Relaxed structures: BaCu

Films of BaCu with (10-10) faces were cut to different thicknesses. Each has the bulk's composition, and bare surfaces. The in-plane lattice was held at the bulk's, and all atoms relaxed.

BaCu (P63/mmc), relaxed in PBE:
{"group": "P6_3/mmc", "cell": {"a": 4.47, "c": 16.702}, "sites": [["Ba", "4f", "1/3", "2/3", 0.1249], ["Cu", "2b", 0, 0, 0.25], ["Cu", "2d", "1/3", "2/3", 0.75]]}

The (10-10) surface of BaCu (P63/mmc), 3.9 Å film, relaxed in PBE:
8
Lattice="4.4699 0 0 0 16.702 0 0 0 15.5807" pbc="T T F"
Cu 0 12.526 6.527
Ba 0 2.112 6.877
Ba 0 6.239 6.877
Cu 2.235 12.526 7.601
Cu 2.235 4.175 7.98
Ba 0 10.463 8.703
Ba 0 14.59 8.703
Cu 0 4.175 9.054

The (10-10) surface of BaCu (P63/mmc), 7.7 Å film, relaxed in PBE:
16
Lattice="4.4699 0 0 0 16.702 0 0 0 19.4519" pbc="T T F"
Cu 0 12.526 6.548
Ba 0 2.177 6.796
Ba 0 6.174 6.796
Cu 2.235 12.526 7.534
Cu 2.235 4.175 8.143
Ba 0 10.43 8.785
Ba 0 14.623 8.785
Cu 0 4.175 9.366
Cu 2.235 12.526 10.086
Ba 2.235 2.079 10.667
Ba 2.235 6.272 10.667
Cu 0 12.526 11.309
Cu 0 4.175 11.918
Ba 2.235 10.528 12.656
Ba 2.235 14.525 12.656
Cu 2.235 4.175 12.904

The (10-10) surface of BaCu (P63/mmc), 11.6 Å film, relaxed in PBE:
24
Lattice="4.4699 0 0 0 16.702 0 0 0 23.323" pbc="T T F"
Cu 0 12.526 6.573
Ba 0 2.162 6.727
Ba 0 6.189 6.727
Cu 2.235 12.526 7.587
Cu 2.235 4.175 8.004
Ba 0 10.455 8.823
Ba 0 14.598 8.823
Cu 0 4.175 9.248
Cu 2.235 12.526 10.129
Ba 2.235 2.093 10.543
Ba 2.235 6.257 10.543
Cu 0 12.526 11.431
Cu 0 4.175 11.892
Ba 2.235 10.444 12.78
Ba 2.235 14.608 12.78
Cu 2.235 4.175 13.194
Cu 0 12.526 14.075
Ba 0 2.104 14.5
Ba 0 6.247 14.5
Cu 2.235 12.526 15.319
Cu 2.235 4.175 15.736
Ba 0 10.513 16.596
Ba 0 14.54 16.596
Cu 0 4.175 16.75
